Computed properties of W2CGe (P63/mmc)

W2CGe was built from Cr2CGe (P63/mmc) by replacing Cr by W.

How was it computed?
VASP relaxed the cell in r2SCAN, with PBE PAW potentials (C, Ge_d, W_sv), a 520 eV cutoff, Gaussian smearing of 0.1 eV. A copy was also relaxed with PBEsol (GPAW) and the machine-learned potential MACE-MPA-0.

Computing times, on virtual CPUs of a shared Intel Xeon server
Method | k-points | One run
r2SCAN (VASP) | 15×15×3 | not given
r2SCAN (GPAW) | 15×15×3 | 99 s on 8 CPUs
PBEsol (GPAW) | 15×15×3 | 1.7 min on 2 CPUs
rSCAN (VASP) | 15×15×3 | not given
MACE-MPA-0 | n/a | under 1 s on 1 CPU
One run is the wall time to compute the 8-atom cell from scratch, at fixed geometry with those k-points, plus any analysis of its bands, orbitals and charges, which differs between methods.

The formation energy's elemental references include diamond-cubic C. The density of states is a broadened average over interpolated bands, and can be 20% or more from the value at the Fermi level itself.

Where are the atoms?
The crystal is hexagonal (P63/mmc). Its primitive cell in POSCAR format:
W2CGe
1.0
3.1813 0 0
-1.5906 2.7551 0
0 0 12.1886
C W Ge
2 4 2
Direct
0 0 0.5
0 0 0
0.6667 0.3333 0.5903
0.3333 0.6667 0.4097
0.3333 0.6667 0.0903
0.6667 0.3333 0.9097
0.6667 0.3333 0.25
0.3333 0.6667 0.75

What is known of its stability?
At 0 K, PBEsol finds no imaginary vibration at the zone centre. In r2SCAN it is unstable against its elements.

What does the calculation predict?
Property | r2SCAN | PBEsol | MACE-MPA-0
Formation energy (eV/atom) | 0.187 | 0.075 | 0.083
Volume per atom (Å³) | 13.35 | 13.15 | 13.00
Bulk modulus (GPa) | n/a | n/a | 227
Density of states at E_F (states/eV per atom) | 0.44 | 0.49 | n/a
Highest phonon at Γ (cm⁻¹) | n/a | 645 | 340

It has no band gap in r2SCAN, and the states at the Fermi level are mainly W d.